Computed properties of Hf2Pt2GeSn (R3m)

Hf2Pt2GeSn was derived from Ti2Pt2GeSi (R3m; itself made from TiPtGe by substitution) by replacing Si by Sn, then replacing Ti by Hf.

Our DFT code relaxed the cell in r2SCAN, with our DFT code's soft PAW datasets, plane waves to 500 eV, Gaussian smearing of 0.02 eV. That geometry also served for the hybrid HSE06 (our DFT code). A copy was also relaxed with PBEsol (our DFT code).

Computing times, on virtual CPUs of a shared AMD EPYC server
Method | k-points | One run
r2SCAN (our DFT code) | 7×7×7 | 66 s on 1 CPU
PBEsol (our DFT code) | 7×7×7 | 37 s on 1 CPU
r2SCAN+D3(BJ)-ATM (our DFT code) | 7×7×7 | 45 s on 1 CPU
MGGAC (VASP) | 7×7×7 | not given
HSE06 (our DFT code) | 4×4×4 | 67 s on 1 CPU
MN15 (VASP) | 4×4×4 | not given
One run is the wall time to compute the 6-atom cell from scratch, at fixed geometry with those k-points, plus any analysis of its bands, orbitals and charges, which differs between methods.

Spin-orbit coupling is left out of the properties listed below, though the crystal holds Pt.

The crystal is trigonal (R3m). Its primitive cell in POSCAR format:
Hf2Pt2GeSn
1.0
2.207 3.8226 0
-2.207 3.8226 0
0 -2.5484 7.2193
Sn Hf Ge Pt
1 2 1 2
Direct
0.2501 0.2501 0.7502
0.002 0.002 0.0059
0.4978 0.4978 0.4935
0.7495 0.7495 0.2484
0.1235 0.1235 0.3706
0.6271 0.6271 0.8814

Property | r2SCAN | HSE06 | PBEsol
Band gap (eV) | 1.12 | 1.32 | 0.99
Formation energy (eV/atom) | −1.063 | n/a | −0.978
Volume per atom (Å³) | 20.30 | n/a | 20.00
Mean static permittivity | 19.0 | n/a | 20.4
Bulk modulus (GPa) | n/a | n/a | 158
Harmonic-mean electron mass (m_e) | 0.864 | n/a | 0.854

In r2SCAN the gap is indirect; the valence edge is mainly Hf d; the conduction edge is mainly Hf d and Pt d. MN15 typically makes a semiconductor's gap 1.1 eV too wide. The hybrid MN15 in the program VASP disagrees on the band gap, giving 2.35 eV.

At 0 K, r2SCAN finds no imaginary vibration at the zone centre.